LiAlZr2O6 (P4/mmm)

The starting structure is that of PbZrO3 (Pm-3m), with Pb replaced by equal parts of Li and Al in one ordered arrangement.

The geometry is from PBE (VASP, 520 eV cutoff) under symmetry constraints. Values from the machine-learned potential SevenNet-0 and r2SCAN (VASP) follow a separate relaxation.

Computing times, on virtual CPUs of a shared server
Method | k-points | One run
PBE (VASP) | 8×8×4 | 2.2 min on 1 CPU
r2SCAN (VASP) | 8×8×4 | 2.9 min on 2 CPUs
SevenNet-0 | n/a | under 1 s on 1 CPU
One run is the wall time to compute the 10-atom cell from scratch, at fixed geometry with those k-points, plus any analysis of its bands, orbitals and charges, which differs between methods.

A machine-learned potential finds that this structure, once disturbed, distorts and gains at least 792 meV per atom.

data_LiAlZr2O6
_symmetry_space_group_name_H-M 'P4/mmm'
_symmetry_Int_Tables_number 123
_cell_length_a 4.056
_cell_length_b 4.056
_cell_length_c 8.185
_cell_angle_alpha 90
_cell_angle_beta 90
_cell_angle_gamma 90
loop_
_atom_site_label
_atom_site_fract_x
_atom_site_fract_y
_atom_site_fract_z
Li1 0.5 0.5 0
O1 0 0 0
O2 0 0.5 0.3039
O3 0 0 0.5
Al1 0.5 0.5 0.5
Zr1 0 0 0.2572

Property | Method and value
Band gap (eV) | PBE gives 0.00, r2SCAN gives 0.26
Formation energy (eV/atom) | PBE gives −2.265, SevenNet-0 gives −2.242
Volume per atom (Å³) | PBE gives 13.47, SevenNet-0 gives 13.58, r2SCAN gives 13.19

It has no band gap in PBE, and the states at the Fermi level are mainly O p.

At 0 K, SevenNet-0 finds it unstable, with imaginary vibration at the zone centre (down to 336i cm⁻¹).